Relaxed structures: TiV2Mn

One point defect at a time was put into TiV2Mn: Ti-on-V antisite; Mn vacancy; V-on-Mn antisite. The perfect cell has 36 atoms. Its lattice was held, and the atoms relaxed.

TiV2Mn (Immm), relaxed in r2SCAN+rVV10:
{"group": "Immm", "cell": {"a": 2.935, "b": 4.154, "c": 8.585}, "sites": [["Mn", "2c", 0, 0, 0.5], ["Ti", "2a", 0, 0, 0], ["V", "4j", 0, 0.5, 0.2321]]}

A neutral Ti-on-V antisite in TiV2Mn (Immm), 36-atom cell, relaxed in r2SCAN (doubtful: the result may have an error that comes from the set-up or the analysis):
{"group": "Imm2", "cell": {"a": 8.826, "b": 12.493, "c": 8.608}, "sites": [["Mn", "2b", 0, 0.5, 0.4991], ["Mn", "4c", 0.1694, 0, 0.0052], ["Mn", "4d", 0, 0.1674, 0.5011], ["Mn", "8e", 0.1666, 0.3333, 0.9996], ["Ti", "2a", 0, 0, 0.7734], ["Ti", "2b", 0, 0.5, 0.0002], ["Ti", "4c", 0.1676, 0, 0.4998], ["Ti", "4d", 0, 0.1674, 0.0007], ["Ti", "8e", 0.1666, 0.3337, 0.4986], ["V", "2a", 0, 0, 0.2347], ["V", "4c", 0.1665, 0.5, 0.7319], ["V", "4c", 0.1668, 0.5, 0.268], ["V", "4d", 0, 0.3334, 0.2315], ["V", "4d", 0, 0.3343, 0.7672], ["V", "8e", 0.1662, 0.1662, 0.2677], ["V", "8e", 0.169, 0.1704, 0.7296]]}

A neutral Ti-on-V antisite in TiV2Mn (Immm), 36-atom cell, relaxed in PBEsol (doubtful: the result may have an error that comes from the set-up or the analysis):
{"group": "Imm2", "cell": {"a": 8.762, "b": 12.363, "c": 8.541}, "sites": [["Mn", "2a", 0, 0, 0.5011], ["Mn", "4c", 0.1693, 0.5, 0.9946], ["Mn", "4d", 0, 0.3326, 0.4993], ["Mn", "8e", 0.1666, 0.1667, 0.0004], ["Ti", "2a", 0, 0, 0.0002], ["Ti", "2b", 0, 0.5, 0.2294], ["Ti", "4c", 0.1675, 0.5, 0.5003], ["Ti", "4d", 0, 0.3327, 0.9993], ["Ti", "8e", 0.1666, 0.1663, 0.5012], ["V", "2b", 0, 0.5, 0.7637], ["V", "4c", 0.1663, 0, 0.7343], ["V", "4c", 0.1667, 0, 0.2662], ["V", "4d", 0, 0.166, 0.2347], ["V", "4d", 0, 0.1665, 0.7667], ["V", "8e", 0.1663, 0.3336, 0.7344], ["V", "8e", 0.169, 0.3299, 0.2677]]}

A neutral Ti-on-V antisite in TiV2Mn (Immm), 36-atom cell, relaxed in r2SCAN+rVV10 (doubtful: the result may have an error that comes from the set-up or the analysis):
{"group": "Imm2", "cell": {"a": 8.804, "b": 12.461, "c": 8.585}, "sites": [["Mn", "2b", 0, 0.5, 0.4992], ["Mn", "4c", 0.1694, 0, 0.0051], ["Mn", "4d", 0, 0.1673, 0.501], ["Mn", "8e", 0.1666, 0.3333, 0.9996], ["Ti", "2a", 0, 0, 0.773], ["Ti", "2b", 0, 0.5, 0.0002], ["Ti", "4c", 0.1676, 0, 0.4998], ["Ti", "4d", 0, 0.1674, 0.0007], ["Ti", "8e", 0.1666, 0.3337, 0.4987], ["V", "2a", 0, 0, 0.2349], ["V", "4c", 0.1665, 0.5, 0.7321], ["V", "4c", 0.1669, 0.5, 0.2679], ["V", "4d", 0, 0.3334, 0.2316], ["V", "4d", 0, 0.3343, 0.767], ["V", "8e", 0.1662, 0.1662, 0.2675], ["V", "8e", 0.1689, 0.1703, 0.7298]]}

A neutral Mn vacancy in TiV2Mn (Immm), 36-atom cell, relaxed in r2SCAN:
{"group": "Immm", "cell": {"a": 8.608, "b": 8.826, "c": 12.493}, "sites": [["Mn", "4h", 0, 0.1651, 0.5], ["Mn", "4j", 0, 0.5, 0.1683], ["Mn", "8l", 0, 0.1681, 0.1681], ["Ti", "2a", 0, 0, 0], ["Ti", "4g", 0, 0.3334, 0], ["Ti", "4i", 0, 0, 0.3353], ["Ti", "8l", 0, 0.3384, 0.3384], ["V", "4f", 0.2344, 0, 0.5], ["V", "8m", 0.2265, 0, 0.1713], ["V", "8n", 0.2286, 0.3374, 0.5], ["V", "16o", 0.2322, 0.3309, 0.1658]]}

A neutral Mn vacancy in TiV2Mn (Immm), 36-atom cell, relaxed in PBEsol:
{"group": "Immm", "cell": {"a": 8.541, "b": 8.762, "c": 12.363}, "sites": [["Mn", "4g", 0, 0.3357, 0], ["Mn", "4i", 0, 0, 0.331], ["Mn", "8l", 0, 0.3315, 0.3319], ["Ti", "2b", 0, 0.5, 0.5], ["Ti", "4h", 0, 0.1668, 0.5], ["Ti", "4j", 0, 0.5, 0.1648], ["Ti", "8l", 0, 0.1611, 0.1603], ["V", "4f", 0.2362, 0.5, 0], ["V", "8m", 0.2284, 0.5, 0.3288], ["V", "8n", 0.2315, 0.163, 0], ["V", "16o", 0.2339, 0.1689, 0.3339]]}

A neutral Mn vacancy in TiV2Mn (Immm), 36-atom cell, relaxed in r2SCAN+rVV10:
{"group": "Immm", "cell": {"a": 8.585, "b": 8.804, "c": 12.461}, "sites": [["Mn", "4h", 0, 0.165, 0.5], ["Mn", "4j", 0, 0.5, 0.1683], ["Mn", "8l", 0, 0.1681, 0.1682], ["Ti", "2a", 0, 0, 0], ["Ti", "4g", 0, 0.3333, 0], ["Ti", "4i", 0, 0, 0.3353], ["Ti", "8l", 0, 0.3386, 0.3387], ["V", "4f", 0.2345, 0, 0.5], ["V", "8m", 0.2267, 0, 0.1713], ["V", "8n", 0.2286, 0.3378, 0.5], ["V", "16o", 0.2323, 0.3309, 0.1658]]}

A neutral V-on-Mn antisite in TiV2Mn (Immm), 36-atom cell, relaxed in r2SCAN:
{"group": "Immm", "cell": {"a": 8.608, "b": 8.826, "c": 12.493}, "sites": [["Mn", "4h", 0, 0.1671, 0.5], ["Mn", "4j", 0, 0.5, 0.1652], ["Mn", "8l", 0, 0.1665, 0.1656], ["Ti", "2a", 0, 0, 0], ["Ti", "4g", 0, 0.3345, 0], ["Ti", "4i", 0, 0, 0.3313], ["Ti", "8l", 0, 0.3306, 0.3285], ["V", "2b", 0, 0.5, 0.5], ["V", "4f", 0.2305, 0, 0.5], ["V", "8m", 0.2344, 0, 0.1656], ["V", "8n", 0.2315, 0.3285, 0.5], ["V", "16o", 0.2328, 0.3338, 0.1667]]}

A neutral V-on-Mn antisite in TiV2Mn (Immm), 36-atom cell, relaxed in PBEsol:
{"group": "Immm", "cell": {"a": 8.541, "b": 8.762, "c": 12.363}, "sites": [["Mn", "4g", 0, 0.3331, 0], ["Mn", "4i", 0, 0, 0.3348], ["Mn", "8l", 0, 0.3336, 0.3341], ["Ti", "2b", 0, 0.5, 0.5], ["Ti", "4h", 0, 0.1658, 0.5], ["Ti", "4j", 0, 0.5, 0.1682], ["Ti", "8l", 0, 0.1693, 0.1712], ["V", "2a", 0, 0, 0], ["V", "4f", 0.2326, 0.5, 0], ["V", "8m", 0.2357, 0.5, 0.3339], ["V", "8n", 0.2337, 0.1703, 0], ["V", "16o", 0.2348, 0.1663, 0.3335]]}

A neutral V-on-Mn antisite in TiV2Mn (Immm), 36-atom cell, relaxed in r2SCAN+rVV10:
{"group": "Immm", "cell": {"a": 8.585, "b": 8.804, "c": 12.461}, "sites": [["Mn", "4h", 0, 0.167, 0.5], ["Mn", "4j", 0, 0.5, 0.1652], ["Mn", "8l", 0, 0.1665, 0.1656], ["Ti", "2a", 0, 0, 0], ["Ti", "4g", 0, 0.3345, 0], ["Ti", "4i", 0, 0, 0.3313], ["Ti", "8l", 0, 0.3307, 0.3285], ["V", "2b", 0, 0.5, 0.5], ["V", "4f", 0.2308, 0, 0.5], ["V", "8m", 0.2346, 0, 0.1656], ["V", "8n", 0.2317, 0.3285, 0.5], ["V", "16o", 0.233, 0.3337, 0.1667]]}
